Crystal record: YIn2 (P4/nmm)

This crystal was modelled from YPb2 (Cmce; itself made from LaSb2 by substitution) by replacing Pb by In.

VASP relaxed the cell in PBEsol, with PBE PAW potentials (Y_sv, In_d), a 450 eV cutoff, Gaussian smearing of 0.1 eV. A copy was also relaxed with the machine-learned potential SevenNet-0.

Computing times, on virtual CPUs of a shared server
Method | k-points | One run
PBEsol (VASP) | 7×7×2 | 4.2 min on 2 CPUs
SevenNet-0 | n/a | under 1 s on 1 CPU
One run is the wall time to compute the 12-atom cell from scratch, at fixed geometry with those k-points, plus any analysis of its bands, orbitals and charges, which differs between methods.

An atom moved by 0.8 Å as the cell relaxed, so its bonds may not be those that it was built with. The density of states is a broadened average over interpolated bands, and can be 20% or more from the value at the Fermi level itself.

Tetragonal, P4/nmm (No. 129, origin choice 1), with a = 4.415 Å, c = 7.804 Å
Y 2c (0, 1/2, 0.168)
In 2c (1/2, 0, 0.223), 2b (0, 0, 1/2)

Property | Method and value
Formation energy (eV/atom) | PBEsol gives −0.411, SevenNet-0 gives −0.398
Volume per atom (Å³) | PBEsol gives 25.35, SevenNet-0 gives 27.17
Bulk modulus (GPa) | SevenNet-0 gives 52
Density of states within 0.4 eV of E_F (states/eV per atom) | PBEsol gives 0.58

It has no band gap in PBEsol, and the states at the Fermi level are mainly Y d and In p.

At 0 K, SevenNet-0 finds no imaginary vibration in a supercell of 48 atoms.